Crystal record: NbAuSe2 (P63/mmc)

The starting structure is a calculated one from the Alexandria database (agm002239314).

How was it computed?
We optimised the atoms and lattice with plane-wave r2SCAN in our DFT code, keeping the symmetry. For comparison we relaxed it with PBEsol (our DFT code) and the machine-learned potential PET-OMAD-S.

Computing times, on virtual CPUs of a shared AMD EPYC server
Method | k-points | One run
r2SCAN (our DFT code) | 9×9×2 | 43 s on 1 CPU
r2SCAN (VASP) | 9×9×2 | not given
PBEsol (our DFT code) | 9×9×2 | 24 s on 1 CPU
r2SCAN+SOC (our DFT code) | 9×9×2 | 33 s on 2 CPUs
HSE06 (VASP) | 5×5×1 | not given
HSE12s+SOC (our DFT code) | 5×5×1 | 2.2 min on 2 CPUs
PET-OMAD-S | n/a | under 1 s on 1 CPU
One run is the wall time to compute the 8-atom cell from scratch, at fixed geometry with those k-points, plus any analysis of its bands, orbitals and charges, which differs between methods. Semilocal runs correct the energies, forces and stresses of HSE06 (VASP) and HSE12s+SOC (our DFT code) for a coarse k-mesh, and a single run's time leaves them out.

What does the calculation predict?
Formation energy (eV/atom): r2SCAN gives −0.692, PBEsol gives −0.604, PET-OMAD-S gives −0.591
Volume per atom (Å³): r2SCAN gives 21.42, PBEsol gives 20.52, PET-OMAD-S gives 20.54
Bulk modulus (GPa): PBEsol gives 97, PET-OMAD-S gives 92
Shear modulus (GPa): PBEsol gives 39, PET-OMAD-S gives 31
Debye temperature from elasticity (K): PBEsol gives 254, PET-OMAD-S gives 227
Highest TO phonon at Γ (cm⁻¹): PBEsol gives 351, PET-OMAD-S gives 347

It has no band gap in r2SCAN. It has none in HSE12s+SOC either.

What is known of its stability?
At 0 K, PBEsol finds no imaginary vibration at the zone centre, though PET-OMAD-S finds it unstable, with imaginary vibration in a supercell of 32 atoms (down to 29i cm⁻¹).

Where are the atoms?
The crystal is hexagonal, P63/mmc (No. 194), with a = 3.486 Å, c = 16.282 Å. Its sites are Se 4e (0, 0, 0.1499); Nb 2c (1/3, 2/3, 1/4); Au 2a (0, 0, 0). Nb has 6 Se at 2.59 Å.